Relaxed structures: WMo2S4Se2

Sheets with different numbers of layers were taken from layered WMo2S4Se2, stacked as in the bulk. Each sheet stands free in vacuum, and its atoms and in-plane lattice relaxed.

A sheet of WMo2S4Se2 (Cm), 1 layer, relaxed in PBE+D3(BJ) (VASP):
9
Lattice="8.445 0 0 -0.6059 3.1411 0 0 0 16.4725" pbc="T T F"
Se 4.221 2.443 6.493
S 1.785 0.344 6.666
S 7.262 1.401 6.721
Mo 5.42 1.045 8.229
Mo 2.395 2.091 8.21
W 0.026 0.005 8.261
S 1.842 0.355 9.789
S 4.195 2.438 9.75
Se 7.229 1.394 9.985

A sheet of WMo2S4Se2 (Cm), 2 layers, relaxed in PBE+D3(BJ) (VASP):
18
Lattice="8.4432 -0.0001 0 -0.6058 3.1406 0 0 0 22.617" pbc="T T F"
Se 4.213 2.441 6.475
S 1.786 0.345 6.653
S 7.258 1.4 6.698
W 0.021 0.004 8.241
Mo 5.417 1.045 8.207
Mo 2.392 2.09 8.201
S 4.201 2.439 9.729
S 1.83 0.353 9.774
Se 7.223 1.393 9.959
Se 3.653 0.705 12.66
S 0.615 1.747 12.826
S 6.079 2.801 12.888
Mo 1.826 0.352 14.372
W 7.295 1.407 14.42
Mo 4.242 2.447 14.396
S 3.622 0.699 15.916
S 0.666 1.757 15.948
Se 6.056 2.797 16.145
